Relaxed structures: ScGe2SbTe5

In ScGe2SbTe5, every Te atom was replaced by S or Se. Each began in the structure of ScGe2SbTe5, and the atoms and the lattice relaxed within its symmetry.

ScGe2SbTe5 (P3m1), relaxed in LDA (GPAW):
{"group": "P3m1", "cell": {"a": 4.122, "c": 16.653}, "sites": [["Ge", "1b", "1/3", "2/3", 0.8971], ["Ge", "1c", "2/3", "1/3", 0.1013], ["Sb", "1a", 0, 0, 0.6759], ["Sc", "1a", 0, 0, 0.3182], ["Te", "1a", 0, 0, 0.0066], ["Te", "1b", "1/3", "2/3", 0.2125], ["Te", "1b", "1/3", "2/3", 0.5744], ["Te", "1c", "2/3", "1/3", 0.4106], ["Te", "1c", "2/3", "1/3", 0.8034]]}

ScGe2SbS5 (P3m1), relaxed in LDA (GPAW):
{"group": "P3m1", "cell": {"a": 3.733, "c": 14.94}, "sites": [["Ge", "1b", "1/3", "2/3", 0.8986], ["Ge", "1c", "2/3", "1/3", 0.1045], ["S", "1a", 0, 0, 0.0069], ["S", "1b", "1/3", "2/3", 0.2141], ["S", "1b", "1/3", "2/3", 0.5772], ["S", "1c", "2/3", "1/3", 0.4019], ["S", "1c", "2/3", "1/3", 0.8017], ["Sb", "1a", 0, 0, 0.6741], ["Sc", "1a", 0, 0, 0.3209]]}

ScGe2SbSe5 (P3m1), relaxed in LDA (GPAW):
{"group": "P3m1", "cell": {"a": 3.88, "c": 15.589}, "sites": [["Ge", "1b", "1/3", "2/3", 0.8975], ["Ge", "1c", "2/3", "1/3", 0.1037], ["Sb", "1a", 0, 0, 0.6737], ["Sc", "1a", 0, 0, 0.3208], ["Se", "1a", 0, 0, 0.0071], ["Se", "1b", "1/3", "2/3", 0.215], ["Se", "1b", "1/3", "2/3", 0.5741], ["Se", "1c", "2/3", "1/3", 0.4065], ["Se", "1c", "2/3", "1/3", 0.8017]]}
